Relaxed structures: MoRh

In MoRh, every Rh atom was replaced by Ni, Cu or Pd. Each began in the structure of MoRh, and the atoms and the lattice relaxed within its symmetry.

MoRh (Pmma), relaxed in LDA (GPAW):
{"group": "Pmma", "cell": {"a": 4.355, "b": 2.705, "c": 4.749}, "sites": [["Mo", "2e", 0.25, 0, 0.8293], ["Rh", "2f", 0.25, 0.5, 0.3265]]}

MoRh (Pmma), relaxed in OFR2 (VASP):
{"group": "Pmma", "cell": {"a": 4.391, "b": 2.726, "c": 4.788}, "sites": [["Mo", "2e", 0.25, 0, 0.8294], ["Rh", "2f", 0.25, 0.5, 0.3267]]}

MoNi (Pmma), relaxed in LDA (GPAW):
{"group": "Pmma", "cell": {"a": 4.194, "b": 2.577, "c": 4.575}, "sites": [["Mo", "2e", 0.25, 0, 0.8247], ["Ni", "2f", 0.25, 0.5, 0.3428]]}

MoCu (Pmma), unstable to distortion according to a learned potential, relaxed in LDA (GPAW):
{"group": "Pmma", "cell": {"a": 4.328, "b": 2.568, "c": 4.692}, "sites": [["Cu", "2f", 0.25, 0.5, 0.3543], ["Mo", "2e", 0.25, 0, 0.8433]]}

MoPd (Pmma), relaxed in LDA (GPAW):
{"group": "Pmma", "cell": {"a": 4.399, "b": 2.685, "c": 4.861}, "sites": [["Mo", "2e", 0.25, 0, 0.839], ["Pd", "2f", 0.25, 0.5, 0.3397]]}

MoNi (Pmma), held on the lattice of MoRh, relaxed in r2SCAN (VASP):
{"group": "Pmma", "cell": {"a": 4.412, "b": 2.738, "c": 4.814}, "sites": [["Mo", "2e", 0.25, 0, 0.829], ["Ni", "2f", 0.25, 0.5, 0.3449]]}

MoNi (Pmma), held on the lattice of MoRh, relaxed in PBEsol (VASP):
{"group": "Pmma", "cell": {"a": 4.385, "b": 2.723, "c": 4.779}, "sites": [["Mo", "2e", 0.25, 0, 0.8276], ["Ni", "2f", 0.25, 0.5, 0.3428]]}

MoNi (Pmma), held on the lattice of MoRh, relaxed in LDA (GPAW):
{"group": "Pmma", "cell": {"a": 4.354, "b": 2.706, "c": 4.749}, "sites": [["Mo", "2e", 0.25, 0, 0.8261], ["Ni", "2f", 0.25, 0.5, 0.3429]]}
